Relaxed structures from a DFT study of Sc on Zr's site in ZrO2 (P21/c)

They can include metastable forms and reference structures, such as a clean host or a free molecule. Learned potentials proposed many of the starting structures, and made any amorphous part.

A periodic cell (O48ScZr23, charge -1), relaxed in HSE06:
72
Lattice="6.0144 -5.2253 -5.2696 6.0144 5.2253 -5.2696 3.4302 0 10.5104" pbc="T T T"
O 8.529 0.881 -7.094
Zr 10.277 -0.211 -6.818
Zr 7.355 -2.852 -6.351
Zr 7.342 2.406 -6.363
O 9.076 -1.725 -6.084
O 10.94 1.262 -5.391
O 11.4 -1.269 -5.15
O 6.232 3.948 -5.168
O 6.246 -1.263 -5.143
O 8.107 -3.478 -4.479
O 8.103 1.734 -4.466
Zr 9.8 -2.401 -4.185
Zr 9.824 2.851 -4.166
Zr 6.918 0.223 -3.743
Zr 12.068 0.218 -3.744
O 8.642 -0.871 -3.445
O 5.352 1.335 -2.768
O 10.5 1.349 -2.764
O 5.33 -3.874 -2.742
O 5.825 -1.345 -2.517
O 10.96 -1.338 -2.517
O 5.79 3.857 -2.505
O 7.689 -4.332 -1.821
O 2.534 0.878 -1.84
O 7.675 0.887 -1.836
O 12.826 0.883 -1.843
Zr 4.248 -0.228 -1.542
Zr 9.395 -0.219 -1.54
Zr 14.566 -0.212 -1.537
Zr 6.491 -2.858 -1.125
Zr 6.478 2.399 -1.115
O 3.063 -1.737 -0.814
O 8.212 -1.728 -0.815
O 8.207 3.492 -0.813
O 4.922 1.267 -0.139
O 10.07 1.269 -0.135
O 5.383 -1.265 0.112
O 10.534 -1.266 0.111
O 7.244 -3.492 0.802
O 7.244 1.732 0.796
O 12.392 1.734 0.787
Zr 8.968 -2.395 1.085
Zr 8.964 2.841 1.085
Sc 0.926 0.213 1.547
Zr 6.058 0.221 1.516
Zr 11.21 0.224 1.519
O 2.652 -0.892 1.831
O 7.783 -0.88 1.811
O 12.922 -0.879 1.798
O 7.778 4.344 1.817
O 9.652 -3.889 2.479
O 4.502 1.348 2.493
O 9.636 1.35 2.493
O 4.977 -1.343 2.747
O 10.099 -1.348 2.74
O 10.11 3.884 2.727
O 6.821 0.885 3.421
Zr 3.361 -0.218 3.701
Zr 8.538 -0.227 3.72
Zr 5.63 2.393 4.149
Zr 5.63 -2.83 4.153
O 7.348 -1.728 4.442
O 7.338 3.506 4.441
O 9.185 -3.93 5.093
O 4.067 1.274 5.126
O 9.21 1.265 5.12
O 4.519 -1.267 5.372
O 6.395 1.731 6.046
Zr 8.125 2.859 6.342
Zr 8.132 -2.424 6.35
Zr 5.211 0.22 6.77
O 6.927 -0.893 7.068

A periodic cell (O48ScZr23, net moment 1 μB), relaxed in HSE06:
72
Lattice="6.0144 -5.2253 -5.2696 6.0144 5.2253 -5.2696 3.4302 0 10.5104" pbc="T T T"
O 8.516 0.878 -7.099
Zr 10.246 -0.204 -6.814
Zr 7.337 2.401 -6.362
O 9.075 -1.729 -6.052
O 10.939 1.27 -5.394
O 11.434 -1.247 -5.155
O 6.213 3.924 -5.155
O 6.273 -1.295 -5.149
O 8.162 -3.547 -4.457
O 8.108 1.712 -4.465
Zr 9.948 -2.332 -4.172
Zr 9.818 2.849 -4.175
Zr 6.916 0.207 -3.749
Zr 12.099 0.258 -3.741
O 8.621 -0.968 -3.444
O 5.358 1.323 -2.765
O 10.504 1.35 -2.768
O 5.312 -3.886 -2.747
O 5.816 -1.35 -2.525
O 10.988 -1.318 -2.53
O 5.778 3.85 -2.504
O 7.68 -4.317 -1.853
O 7.689 0.877 -1.858
O 2.515 0.887 -1.771
O 12.845 0.909 -1.846
Zr 4.244 -0.231 -1.535
Zr 9.402 -0.222 -1.542
Zr 14.567 -0.212 -1.528
Zr 6.482 -2.85 -1.134
Zr 6.5 2.38 -1.129
O 3.059 -1.747 -0.816
O 8.206 -1.714 -0.817
O 8.209 3.498 -0.832
O 4.909 1.285 -0.131
O 10.069 1.273 -0.142
O 5.377 -1.256 0.105
O 10.535 -1.26 0.096
O 7.253 -3.482 0.781
O 7.239 1.736 0.783
O 12.396 1.734 0.779
Zr 8.965 -2.384 1.062
Zr 8.96 2.846 1.085
Zr 6.059 0.216 1.516
Zr 11.208 0.235 1.507
Sc 0.838 0.101 1.601
O 2.638 -0.867 1.8
O 7.776 -0.879 1.812
O 12.912 -0.888 1.806
O 7.787 4.353 1.822
O 9.656 -3.871 2.473
O 4.511 1.373 2.492
O 9.633 1.357 2.488
O 4.958 -1.332 2.743
O 10.096 -1.337 2.721
O 10.108 3.892 2.738
O 6.82 0.89 3.42
Zr 3.358 -0.201 3.694
Zr 8.524 -0.217 3.716
Zr 10.752 -2.806 4.087
Zr 5.624 -2.819 4.15
Zr 5.632 2.391 4.158
O 7.349 -1.718 4.45
O 7.331 3.509 4.45
O 9.234 -3.926 5.101
O 9.207 1.245 5.126
O 4.059 1.274 5.119
O 4.514 -1.262 5.377
O 6.375 1.723 6.06
Zr 8.123 -2.424 6.348
Zr 8.099 2.833 6.347
Zr 5.196 0.204 6.776
O 6.918 -0.885 7.081

A periodic cell (O48ScZr23, charge +3), relaxed in HSE06:
72
Lattice="6.0144 -5.2253 -5.2696 6.0144 5.2253 -5.2696 3.4302 0 10.5104" pbc="T T T"
O 8.548 0.997 -7.053
Zr 10.177 -0.267 -6.756
O 8.987 -1.756 -5.917
O 10.936 1.256 -5.369
O 6.24 -1.291 -5.148
O 11.4 -1.28 -5.13
O 6.13 3.931 -5.107
O 8.17 1.863 -4.462
Zr 10.005 2.631 -4.173
Zr 9.96 -2.386 -4.143
Zr 6.988 0.186 -3.759
Sc 6.595 -5.034 -3.687
Zr 12.158 0.179 -3.722
O 8.635 -0.999 -3.413
O 5.412 1.316 -2.779
O 5.257 -3.858 -2.696
O 10.572 1.296 -2.75
O 5.871 -1.315 -2.558
O 10.99 -1.356 -2.518
O 5.743 3.872 -2.479
O 7.723 -4.379 -2.01
O 2.659 1.078 -1.974
O 7.741 0.899 -1.897
O 12.906 0.976 -1.892
Zr 4.376 -0.102 -1.605
Zr 9.408 -0.258 -1.518
Zr 14.543 -0.216 -1.505
Zr 6.537 -2.877 -1.165
Zr 6.561 2.398 -1.131
O 8.219 3.553 -0.867
O 8.195 -1.728 -0.795
O 2.768 -1.058 -0.365
O 4.988 1.29 -0.125
O 10.082 1.273 -0.138
O 5.33 -1.332 0.029
O 10.512 -1.273 0.136
O 7.3 -3.603 0.678
O 2.336 1.096 0.655
O 12.436 1.644 0.733
O 7.301 1.68 0.736
O 2.672 -0.278 0.832
Zr 8.948 -2.402 1.087
Zr 8.982 2.813 1.095
Zr 6.071 0.217 1.495
Zr 11.198 0.235 1.524
O 7.672 -1.006 1.881
O 12.827 -0.969 1.931
O 7.781 4.272 1.874
O 9.668 -3.916 2.49
O 4.492 1.322 2.513
O 9.631 1.334 2.5
O 10.05 -1.361 2.744
O 4.689 -1.338 2.685
O 10.096 3.879 2.799
O 6.843 0.928 3.329
Zr 8.496 -0.239 3.731
Zr 3.41 -0.11 3.856
Zr 10.737 -2.835 4.048
Zr 5.623 -2.841 4.19
Zr 5.665 2.381 4.157
Zr 10.655 2.4 4.172
O 7.27 3.566 4.522
O 7.24 -1.608 4.574
O 9.252 -3.901 5.142
O 9.251 1.255 5.121
O 4.085 1.284 5.168
O 4.519 -1.27 5.415
O 6.475 1.569 5.949
Zr 8.097 -2.388 6.371
Zr 8.046 2.824 6.379
Zr 5.233 0.198 6.832
O 6.815 -1.094 7.363

A periodic cell (O48ScZr23, charge +2, net moment 1 μB), relaxed in DD-RSH-CAM:
72
Lattice="6.0144 -5.2253 -5.2696 6.0144 5.2253 -5.2696 3.4302 0 10.5104" pbc="T T T"
O 8.514 0.877 -7.07
Zr 10.181 -0.272 -6.789
Zr 7.336 2.407 -6.338
O 9.016 -1.774 -5.956
O 10.953 1.253 -5.386
O 6.236 -1.303 -5.145
O 11.418 -1.256 -5.142
O 6.178 3.926 -5.118
O 8.315 -3.819 -4.359
O 8.119 1.787 -4.396
Zr 9.958 2.647 -4.286
Zr 9.997 -2.318 -4.133
Sc 6.578 -5.066 -3.674
Zr 6.932 0.189 -3.728
Zr 12.167 0.21 -3.716
O 8.646 -0.965 -3.421
O 5.383 1.303 -2.752
O 10.586 1.307 -2.768
O 5.252 -3.873 -2.722
O 5.829 -1.357 -2.528
O 11.01 -1.327 -2.512
O 5.749 3.849 -2.498
O 7.671 -4.425 -1.93
O 7.709 0.862 -1.853
O 12.9 0.937 -1.866
O 2.535 0.919 -1.811
Zr 4.255 -0.23 -1.514
Zr 9.407 -0.239 -1.536
Zr 14.573 -0.235 -1.514
Zr 6.531 -2.868 -1.16
Zr 6.529 2.363 -1.125
O 8.212 3.52 -0.853
O 8.224 -1.759 -0.824
O 3.053 -1.729 -0.734
O 10.086 1.276 -0.156
O 4.954 1.283 -0.116
O 5.417 -1.298 0.09
O 10.507 -1.264 0.124
O 7.285 -3.551 0.718
O 12.408 1.686 0.738
O 7.261 1.707 0.765
O 2.66 0.172 0.99
Zr 8.939 -2.382 1.083
Zr 8.972 2.808 1.09
Zr 6.044 0.224 1.508
Zr 11.209 0.226 1.513
O 7.705 -0.939 1.851
O 12.875 -0.946 1.877
O 7.806 4.302 1.862
O 9.658 -3.877 2.487
O 9.645 1.336 2.477
O 4.508 1.382 2.536
O 4.602 -1.315 2.639
O 10.055 -1.347 2.737
O 10.11 3.877 2.779
O 6.813 0.895 3.389
Zr 8.499 -0.211 3.725
Zr 3.387 -0.125 3.865
Zr 10.712 -2.795 4.047
Zr 5.619 -2.849 4.162
Zr 5.657 2.397 4.177
O 7.282 -1.674 4.49
O 7.317 3.523 4.492
O 9.289 -3.926 5.135
O 9.242 1.246 5.132
O 4.077 1.275 5.169
O 4.51 -1.263 5.398
O 6.41 1.668 6.03
Zr 8.085 -2.383 6.354
Zr 8.09 2.787 6.363
Zr 5.216 0.205 6.83
O 6.898 -0.927 7.154

A periodic cell (O48ScZr23, charge +1), relaxed in DD-RSH-CAM:
72
Lattice="6.0144 -5.2253 -5.2696 6.0144 5.2253 -5.2696 3.4302 0 10.5104" pbc="T T T"
O 8.535 0.874 -7.12
Zr 10.214 -0.245 -6.776
Zr 7.341 2.387 -6.379
O 8.987 -1.84 -5.916
O 10.932 1.28 -5.405
O 6.258 -1.298 -5.155
O 6.175 3.892 -5.162
O 11.36 -1.256 -5.133
O 8.112 1.7 -4.522
Zr 9.785 2.836 -4.176
Zr 9.894 -2.346 -4.075
Zr 6.928 0.226 -3.759
Zr 12.104 0.246 -3.779
O 8.041 -3.525 -3.596
O 8.66 -0.85 -3.413
O 5.359 1.331 -2.773
O 10.561 1.355 -2.788
O 5.356 -3.914 -2.704
O 5.783 -1.322 -2.534
O 10.957 -1.332 -2.513
O 5.758 3.871 -2.488
O 7.944 -3.973 -2.22
O 12.93 0.986 -1.965
O 7.713 0.974 -1.904
O 2.501 0.916 -1.809
Zr 14.559 -0.236 -1.554
Zr 4.201 -0.202 -1.543
Zr 9.379 -0.188 -1.543
Zr 6.399 -2.77 -1.138
Zr 6.487 2.391 -1.126
O 3.026 -1.704 -0.783
O 8.125 -1.622 -0.787
O 8.147 3.637 -0.772
O 10.122 1.286 -0.167
O 4.924 1.28 -0.132
O 5.363 -1.288 0.095
O 10.49 -1.278 0.103
O 7.341 -3.662 0.529
O 12.49 1.629 0.717
O 7.299 1.68 0.711
Zr 8.936 -2.397 1.004
Zr 8.962 2.853 1.074
Sc 0.785 0.032 1.531
Zr 6.096 0.223 1.483
Zr 11.223 0.222 1.492
O 7.718 -0.985 1.853
O 12.854 -0.99 1.913
O 2.598 -0.948 1.888
O 7.734 4.266 1.885
O 9.654 -3.874 2.413
O 4.585 1.344 2.476
O 9.669 1.344 2.452
O 10.06 -1.338 2.707
O 10.082 3.893 2.732
O 4.96 -1.331 2.758
O 6.881 0.937 3.353
Zr 3.457 -0.265 3.679
Zr 8.511 -0.22 3.714
Zr 10.699 -2.77 4.003
Zr 5.674 -2.849 4.139
Zr 5.651 2.385 4.143
O 7.344 -1.692 4.508
O 7.276 3.582 4.514
O 9.382 -3.95 5.098
O 9.218 1.245 5.101
O 4.092 1.256 5.068
O 4.518 -1.285 5.37
O 6.407 1.665 6.004
Zr 8.143 -2.414 6.358
Zr 8.074 2.813 6.352
Zr 5.202 0.201 6.762
O 6.887 -0.936 7.112

A periodic cell (O48ScZr23, charge -1), relaxed in DD-RSH-CAM:
72
Lattice="6.0144 -5.2253 -5.2696 6.0144 5.2253 -5.2696 3.4302 0 10.5104" pbc="T T T"
O 8.546 0.911 -7.124
Zr 10.27 -0.211 -6.818
Zr 7.363 -2.853 -6.353
Zr 7.349 2.403 -6.364
O 9.058 -1.693 -6.055
O 10.96 1.264 -5.406
O 6.213 3.943 -5.155
O 6.228 -1.265 -5.127
O 11.382 -1.272 -5.136
O 8.128 -3.503 -4.51
O 8.122 1.704 -4.496
Zr 9.794 -2.398 -4.184
Zr 9.817 2.852 -4.164
Zr 6.925 0.225 -3.744
Zr 12.076 0.22 -3.746
O 8.623 -0.9 -3.415
O 5.347 -3.876 -2.755
O 5.37 1.333 -2.782
O 10.519 1.345 -2.779
O 5.807 -1.341 -2.501
O 10.943 -1.335 -2.502
O 5.769 3.855 -2.49
O 7.71 -4.302 -1.85
O 2.552 0.906 -1.869
O 7.694 0.915 -1.866
O 12.844 0.912 -1.873
Zr 4.241 -0.231 -1.54
Zr 9.388 -0.222 -1.538
Zr 14.558 -0.214 -1.535
Zr 6.499 -2.862 -1.129
Zr 6.486 2.396 -1.116
O 3.044 -1.709 -0.784
O 8.193 -1.699 -0.785
O 8.188 3.521 -0.782
O 4.941 1.269 -0.154
O 10.088 1.272 -0.15
O 5.364 -1.267 0.127
O 10.515 -1.269 0.126
O 7.263 -3.522 0.772
O 7.263 1.703 0.767
O 12.41 1.705 0.757
Zr 8.961 -2.393 1.086
Zr 8.956 2.843 1.087
Sc 0.933 0.216 1.547
Zr 6.065 0.223 1.516
Zr 11.217 0.226 1.517
O 7.764 -0.909 1.841
O 12.904 -0.907 1.827
O 7.76 4.315 1.847
O 2.636 -0.924 1.862
O 9.67 -3.891 2.464
O 4.52 1.346 2.478
O 9.654 1.347 2.478
O 10.091 3.886 2.742
O 4.959 -1.339 2.762
O 10.08 -1.344 2.754
O 6.84 0.914 3.392
Zr 3.354 -0.22 3.703
Zr 8.53 -0.23 3.722
Zr 5.638 2.391 4.147
Zr 5.637 -2.832 4.151
O 7.329 -1.7 4.473
O 7.318 3.536 4.471
O 9.201 -3.925 5.075
O 4.086 1.277 5.112
O 9.229 1.267 5.105
O 4.5 -1.27 5.388
O 6.412 1.701 6.016
Zr 8.117 2.861 6.342
Zr 8.125 -2.422 6.353
Zr 5.218 0.222 6.769
O 6.908 -0.922 7.098

A periodic cell (O48ScZr23, net moment 1 μB), relaxed in DD-RSH-CAM:
72
Lattice="6.0144 -5.2253 -5.2696 6.0144 5.2253 -5.2696 3.4302 0 10.5104" pbc="T T T"
O 8.533 0.905 -7.129
Zr 10.238 -0.206 -6.811
Zr 7.341 2.399 -6.364
O 9.059 -1.706 -6.023
O 10.957 1.272 -5.409
O 6.259 -1.298 -5.139
O 11.42 -1.246 -5.139
O 6.193 3.917 -5.141
O 8.179 -3.576 -4.48
O 8.126 1.686 -4.496
Zr 9.949 -2.321 -4.165
Zr 9.812 2.852 -4.173
Zr 6.926 0.207 -3.754
Zr 12.108 0.266 -3.743
O 8.614 -0.984 -3.416
O 5.325 -3.892 -2.76
O 5.377 1.319 -2.779
O 10.525 1.35 -2.781
O 5.8 -1.348 -2.513
O 10.974 -1.313 -2.518
O 5.758 3.849 -2.488
O 7.697 -4.292 -1.882
O 7.708 0.903 -1.886
O 12.865 0.937 -1.874
O 2.529 0.913 -1.797
Zr 4.238 -0.233 -1.535
Zr 9.398 -0.222 -1.54
Zr 14.562 -0.215 -1.524
Zr 6.489 -2.855 -1.141
Zr 6.504 2.375 -1.13
O 3.04 -1.72 -0.789
O 8.188 -1.687 -0.791
O 8.188 3.523 -0.799
O 10.087 1.277 -0.157
O 4.921 1.291 -0.142
O 5.359 -1.256 0.117
O 10.518 -1.262 0.108
O 12.417 1.707 0.75
O 7.273 -3.507 0.751
O 7.256 1.709 0.756
Zr 8.958 -2.378 1.06
Zr 8.954 2.849 1.089
Zr 6.06 0.219 1.514
Zr 11.213 0.239 1.502
Sc 0.837 0.086 1.611
O 2.619 -0.908 1.84
O 7.757 -0.904 1.839
O 12.893 -0.916 1.835
O 7.769 4.329 1.851
O 9.672 -3.869 2.457
O 4.526 1.375 2.478
O 9.65 1.354 2.473
O 10.079 -1.333 2.732
O 4.943 -1.327 2.759
O 10.091 3.896 2.753
O 6.837 0.916 3.392
Zr 3.35 -0.205 3.697
Zr 8.517 -0.218 3.718
Zr 5.631 -2.819 4.148
Zr 10.752 -2.804 4.077
Zr 5.636 2.388 4.156
O 7.333 -1.692 4.478
O 7.311 3.534 4.479
O 9.254 -3.923 5.085
O 9.224 1.246 5.111
O 4.075 1.277 5.106
O 4.498 -1.265 5.393
O 6.392 1.695 6.031
Zr 8.121 -2.422 6.35
Zr 8.091 2.832 6.35
Zr 5.201 0.206 6.776
O 6.901 -0.911 7.108

A periodic cell (O48ScZr23, charge +3), relaxed in DD-RSH-CAM:
72
Lattice="6.0144 -5.2253 -5.2696 6.0144 5.2253 -5.2696 3.4302 0 10.5104" pbc="T T T"
O 8.548 0.994 -7.064
Zr 10.173 -0.264 -6.756
O 8.983 -1.756 -5.91
O 10.95 1.257 -5.375
O 6.225 -1.297 -5.142
O 11.388 -1.28 -5.123
O 6.117 3.925 -5.103
O 8.185 1.853 -4.486
Zr 10.012 2.625 -4.18
Zr 9.959 -2.384 -4.141
Zr 6.986 0.181 -3.755
Sc 6.594 -5.035 -3.693
Zr 12.169 0.175 -3.722
O 8.635 -0.997 -3.404
O 5.419 1.319 -2.78
O 10.59 1.293 -2.761
O 5.265 -3.856 -2.703
O 5.866 -1.306 -2.555
O 10.979 -1.361 -2.514
O 5.733 3.876 -2.474
O 7.727 -4.368 -2.013
O 2.662 1.076 -1.984
O 7.748 0.908 -1.91
O 12.905 0.967 -1.896
Zr 4.372 -0.093 -1.601
Zr 9.404 -0.258 -1.519
Zr 14.539 -0.222 -1.505
Zr 6.543 -2.875 -1.167
Zr 6.568 2.402 -1.131
O 8.211 3.564 -0.857
O 8.191 -1.721 -0.785
O 2.769 -1.035 -0.328
O 5.004 1.291 -0.127
O 10.091 1.278 -0.146
O 5.32 -1.331 0.033
O 10.502 -1.271 0.14
O 2.34 1.106 0.641
O 7.305 -3.604 0.672
O 12.431 1.645 0.728
O 7.308 1.677 0.726
O 2.644 -0.263 0.847
Zr 8.947 -2.401 1.087
Zr 8.982 2.81 1.096
Zr 6.079 0.223 1.496
Zr 11.201 0.234 1.523
O 7.673 -1.004 1.885
O 12.828 -0.967 1.935
O 7.782 4.266 1.883
O 9.68 -3.919 2.486
O 4.503 1.32 2.507
O 9.642 1.332 2.493
O 4.67 -1.35 2.69
O 10.039 -1.367 2.753
O 10.09 3.875 2.809
O 6.845 0.929 3.323
Zr 8.488 -0.249 3.729
Zr 3.41 -0.108 3.853
Zr 10.74 -2.842 4.046
Zr 5.626 -2.844 4.187
Zr 5.669 2.381 4.157
Zr 10.651 2.39 4.175
O 7.269 3.561 4.528
O 7.238 -1.614 4.575
O 9.256 -3.908 5.14
O 9.262 1.247 5.116
O 4.09 1.286 5.159
O 4.506 -1.27 5.424
O 6.472 1.572 5.946
Zr 8.089 -2.388 6.373
Zr 8.037 2.824 6.381
Zr 5.235 0.198 6.833
O 6.819 -1.083 7.365

A periodic cell (O48ScZr23, charge +2, net moment 1 μB), relaxed in HSE06:
72
Lattice="6.0144 -5.2253 -5.2696 6.0144 5.2253 -5.2696 3.4302 0 10.5104" pbc="T T T"
O 8.495 0.854 -7.038
Zr 10.188 -0.268 -6.79
Zr 7.327 2.411 -6.338
O 9.03 -1.789 -5.975
O 10.941 1.243 -5.379
O 6.259 -1.305 -5.154
O 11.437 -1.254 -5.155
O 6.192 3.926 -5.131
O 8.091 1.833 -4.353
O 8.3 -3.824 -4.335
Zr 9.945 2.657 -4.28
Zr 10.01 -2.318 -4.141
Sc 6.584 -5.08 -3.669
Zr 6.928 0.186 -3.725
Zr 12.159 0.215 -3.714
O 8.654 -0.954 -3.447
O 10.56 1.311 -2.755
O 5.245 -3.877 -2.714
O 5.369 1.302 -2.745
O 5.84 -1.361 -2.534
O 11.029 -1.325 -2.52
O 5.761 3.84 -2.501
O 7.668 -4.437 -1.921
O 7.695 0.834 -1.828
O 2.522 0.903 -1.789
O 12.88 0.918 -1.84
Zr 4.254 -0.224 -1.512
Zr 9.413 -0.238 -1.537
Zr 14.575 -0.227 -1.518
Zr 6.524 -2.866 -1.159
Zr 6.53 2.364 -1.126
O 8.243 -1.784 -0.851
O 8.233 3.498 -0.882
O 3.06 -1.751 -0.758
O 4.946 1.287 -0.112
O 10.071 1.273 -0.141
O 5.423 -1.295 0.083
O 10.526 -1.263 0.115
O 7.265 -3.52 0.741
O 7.248 1.732 0.792
O 12.391 1.711 0.764
O 2.659 0.153 0.955
Zr 8.946 -2.382 1.079
Zr 8.977 2.81 1.09
Zr 6.039 0.219 1.512
Zr 11.205 0.226 1.518
O 7.724 -0.913 1.824
O 7.824 4.333 1.83
O 12.895 -0.921 1.851
O 9.641 -3.875 2.496
O 9.628 1.339 2.494
O 4.484 1.381 2.543
O 4.627 -1.308 2.632
O 10.071 -1.344 2.723
O 10.123 3.878 2.765
O 6.787 0.865 3.417
Zr 8.506 -0.209 3.723
Zr 3.395 -0.124 3.861
Zr 10.711 -2.792 4.051
Zr 5.613 -2.841 4.163
Zr 5.651 2.4 4.18
O 7.305 -1.701 4.463
O 7.337 3.499 4.462
O 9.279 -3.927 5.144
O 9.229 1.24 5.146
O 4.064 1.274 5.184
O 4.53 -1.266 5.387
O 6.389 1.697 6.058
Zr 8.093 -2.389 6.352
Zr 8.095 2.785 6.36
Zr 5.212 0.202 6.83
O 6.916 -0.904 7.128

A periodic cell (O48ScZr23, charge +2, net moment 1 μB), relaxed in DD-RSH-CAM:
72
Lattice="6.0144 -5.2253 -5.2696 6.0144 5.2253 -5.2696 3.4302 0 10.5104" pbc="T T T"
O 8.504 0.866 -7.062
Zr 10.177 -0.271 -6.787
Zr 7.337 2.411 -6.339
O 9.01 -1.785 -5.95
O 10.948 1.257 -5.383
O 6.238 -1.3 -5.15
O 11.413 -1.255 -5.143
O 6.176 3.928 -5.123
O 8.111 1.799 -4.394
Zr 9.952 2.657 -4.284
Zr 10.001 -2.321 -4.135
Sc 6.581 -5.069 -3.671
Zr 6.933 0.19 -3.732
Zr 12.162 0.212 -3.714
O 8.643 -0.971 -3.425
O 5.382 1.307 -2.757
O 10.579 1.308 -2.769
O 5.247 -3.876 -2.718
O 5.827 -1.355 -2.531
O 11.01 -1.325 -2.512
O 5.75 3.852 -2.496
O 7.676 -4.4 -1.93
O 7.709 0.866 -1.857
O 12.893 0.937 -1.862
O 2.533 0.916 -1.811
Zr 4.254 -0.228 -1.521
Zr 9.405 -0.237 -1.539
Zr 14.569 -0.232 -1.515
Zr 6.527 -2.865 -1.16
Zr 6.531 2.363 -1.129
O 8.211 3.527 -0.865
O 8.22 -1.752 -0.824
O 3.052 -1.728 -0.744
O 10.081 1.279 -0.156
O 4.958 1.277 -0.117
O 5.415 -1.3 0.091
O 10.508 -1.259 0.121
O 7.28 -3.544 0.725
O 12.402 1.693 0.743
O 7.263 1.711 0.762
O 2.35 1.323 0.889
Zr 8.937 -2.379 1.079
O 2.671 0.093 1.075
Zr 8.974 2.812 1.088
Zr 6.048 0.227 1.506
Zr 11.207 0.229 1.511
O 7.708 -0.933 1.846
O 12.877 -0.944 1.877
O 7.803 4.303 1.86
O 9.656 -3.874 2.486
O 9.645 1.342 2.478
O 4.51 1.381 2.537
O 4.626 -1.322 2.653
O 10.056 -1.346 2.733
O 10.11 3.882 2.777
O 6.815 0.898 3.391
Zr 8.502 -0.21 3.726
Zr 3.391 -0.122 3.861
Zr 10.709 -2.794 4.043
Zr 5.613 -2.844 4.157
Zr 5.658 2.4 4.175
O 7.286 -1.678 4.482
O 7.316 3.528 4.492
O 9.292 -3.922 5.14
O 9.241 1.247 5.134
O 4.074 1.278 5.167
O 4.506 -1.26 5.399
O 6.404 1.675 6.032
Zr 8.086 -2.384 6.352
Zr 8.089 2.79 6.362
Zr 5.217 0.206 6.83
O 6.903 -0.922 7.144
